Crystal record: Nb3CN2 (Ama2)

This crystal was built from Ta3CN2 (Ama2; itself made from TaN by substitution) by replacing Ta by Nb.

The geometry is from PBEsol (VASP, 520 eV cutoff) under symmetry constraints. Values from the machine-learned potential PET-OMat-S follow a separate relaxation.

Computing times, on virtual CPUs of a shared server
Method | k-points | One run
PBEsol (VASP) | 5×7×7 | 3.9 min on 1 CPU
TPSS (VASP) | 5×7×7 | 3.4 min on 4 CPUs
PET-OMat-S | n/a | under 1 s on 1 CPU
One run is the wall time to compute the 12-atom cell from scratch, at fixed geometry with those k-points, plus any analysis of its bands, orbitals and charges, which differs between methods.

The density of states is a broadened average over interpolated bands, and can be 20% or more from the value at the Fermi level itself. The formation energy's elemental references include diamond-cubic C.

The crystal is orthorhombic (Ama2). Its primitive cell in fractional coordinates:
a, b, c = 5.813, 5.215, 5.215 Å; α, β, γ = 119.48°, 90°, 90°
C 0.75 0.3897 0.0008
C 0.25 0.0008 0.3897
N 0.75 0.6104 0.6088
N 0.75 0.0019 0.3944
N 0.25 0.3944 0.0019
N 0.25 0.6088 0.6104
Nb 0.75 0.9923 0.0001
Nb 0 0.3338 0.6671
Nb 0 0.6671 0.3338
Nb 0.25 0.0001 0.9923
Nb 0.5 0.3338 0.6671
Nb 0.5 0.6671 0.3338

Method | Formation energy (eV/atom) | Volume per atom (Å³) | Bulk modulus (GPa) | Density of states within 0.4 eV of E_F (states/eV per atom)
PBEsol | −0.999 | 11.47 | n/a | 0.26
PET-OMat-S | −0.782 | 11.93 | 274 | n/a

It has no band gap in PBEsol, and the states at the Fermi level are mainly Nb d.

At 0 K, PET-OMat-S finds no imaginary vibration in a supercell of 48 atoms.